Sc2ZrNiCu2Al3 (Amm2)

The starting structure is a calculated one from the Open Quantum Materials Database.

Method
r2SCAN: meta-GGA DFT (our DFT code), gave the structure
HSE06: hybrid DFT (our DFT code), relaxed for itself
PBEsol: plane-wave DFT (our DFT code), relaxed for itself

Computing times, on virtual CPUs of a shared AMD EPYC server
Method | k-points | One run
r2SCAN (our DFT code) | 9×5×5 | 82 s on 1 CPU
r2SCAN (VASP) | 9×5×5 | not given
PBEsol (our DFT code) | 9×5×5 | 49 s on 1 CPU
TASK (VASP) | 9×5×5 | not given
r2SCAN+rVV10 (our DFT code) | 9×5×5 | 67 s on 1 CPU
HSE06 (our DFT code) | 9×5×5 | 2.4 min on 4 CPUs
PBEsol+DMFT (w2dynamics) | 10×6×6 | not given
One run is the wall time to compute the 9-atom cell from scratch, at fixed geometry with those k-points, plus any analysis of its bands, orbitals and charges, which differs between methods. DMFT's k-points and times are for primitive cells, which can have fewer atoms, and one run covers its bands and all the iterations of its loop.

The properties listed below are for a state with no moment on Ni. HSE06 tends to make a metal's bands too wide and its moments too large, so a GGA is often nearer to measurement. The density of states is a broadened average over interpolated bands, and can be 20% or more from the value at the Fermi level itself.

Structure
The crystal is orthorhombic (Amm2). Its primitive cell in JSON:
{"lattice_angstrom": [[0.0, 0.0, 3.5583], [3.4897, 5.9553, 0.0], [-6.9024, -0.0057, 0.0]], "species": ["Al", "Al", "Al", "Sc", "Sc", "Ni", "Cu", "Cu", "Zr"], "fractional": [[0.5, 0.958, 0.958], [0.5, 0.4499, 0.2054], [0.5, 0.2054, 0.4499], [0.0, 0.204, 0.7965], [0.0, 0.7965, 0.204], [0.0, 0.2035, 0.2035], [0.5, 0.8711, 0.5365], [0.5, 0.5365, 0.8711], [0.0, 0.6132, 0.6132]]}

Properties
Property | r2SCAN | HSE06 | PBEsol
Formation energy (eV/atom) | −0.562 | −0.561 | −0.538
Volume per atom (Å³) | 16.24 | 16.35 | 15.96
Bulk modulus (GPa) | n/a | n/a | 119
Density of states at E_F (states/eV per atom) | 0.51 | 0.37 | 0.56
Shear modulus (GPa) | n/a | n/a | 57
Debye temperature from elasticity (K) | n/a | n/a | 437

It has no band gap in r2SCAN. It has none in HSE06 either. The machine-learned potential MACE-MPA-0 has no result, as it relaxes the parent to another structure. Dynamical mean-field theory (PBEsol+DMFT in w2dynamics; U = 8.5 eV and J = 0.93 eV on Ni d) describes the paramagnet at 600 K. Such results depend on U and J. The paramagnet is a Fermi liquid. It has a mass enhancement of 1.0 and no large unscreened d moment.

Stability
At 0 K, PBEsol finds no imaginary vibration at the zone centre.